ZnGeFe4O8 (F-43m)

ZnGeFe4O8 was derived from GeFe2O4 (Fd-3m) by replacing 50% of the Ge by Zn in an ordered pattern.

PBEsol: plane-wave DFT (VASP), gave the structure
CHGNet 0.3.0: machine-learned potential, relaxed for itself
rSCAN: meta-GGA DFT (VASP), at the PBEsol geometry

Computing times, on virtual CPUs of a shared server
Method | k-points | Work | Runs | Total CPU time
PBEsol (VASP) | 7×7×7 | 3 cells of 14 atoms, relaxed | 25 | 1.8 h
rSCAN (VASP) | 7×7×7 | 3 cells of 14 atoms, fixed geometry | 5 | 3.3 h
CHGNet 0.3.0 | n/a | 3 cells of 14 atoms, relaxed, some with phonons | 29 | 0.5 min
This crystal was computed as one of a series. A total includes any relaxation, mostly from another method's geometry, and further runs for band edges, spin states, other properties or references, whose cells and meshes can differ.

The density of states is a broadened average over interpolated bands, and can be 20% or more from the value at the Fermi level itself. PBEsol often misses the gap of magnetic compounds like this one. Bulk ZnGeFe4O8 was computed with parallel spins. At its relaxed geometry under PBEsol, one antiparallel start ends within 15 meV per magnetic atom, so the true order is left open.

data_ZnGeFe4O8
_symmetry_space_group_name_H-M 'F-43m'
_symmetry_Int_Tables_number 216
_cell_length_a 8.383
_cell_length_b 8.383
_cell_length_c 8.383
_cell_angle_alpha 90
_cell_angle_beta 90
_cell_angle_gamma 90
loop_
_atom_site_label
_atom_site_fract_x
_atom_site_fract_y
_atom_site_fract_z
O1 0.1169 0.1169 0.6169
O2 0.1241 0.1241 0.1241
Fe1 0.1227 0.1227 0.3773
Zn1 0.25 0.25 0.75
Ge1 0 0 0

At 0 K, CHGNet 0.3.0 finds it unstable, with imaginary vibration at the zone centre (down to 375i cm⁻¹).

Property | Method and value
Formation energy (eV/atom) | PBEsol gives −1.311
Spin moment per atom (μB) | PBEsol gives 1.29, rSCAN gives 1.29
Volume per atom (Å³) | PBEsol gives 10.52, CHGNet 0.3.0 gives 11.11
Density of states within 0.4 eV of E_F (states/eV per atom) | PBEsol gives 0.49, rSCAN gives 0.35

It has no band gap in PBEsol, and the states at the Fermi level are mainly Fe d. In Quantum ESPRESSO, PBEsol gives a density of states within 0.4 eV of E_F of 0.42 states/eV per atom.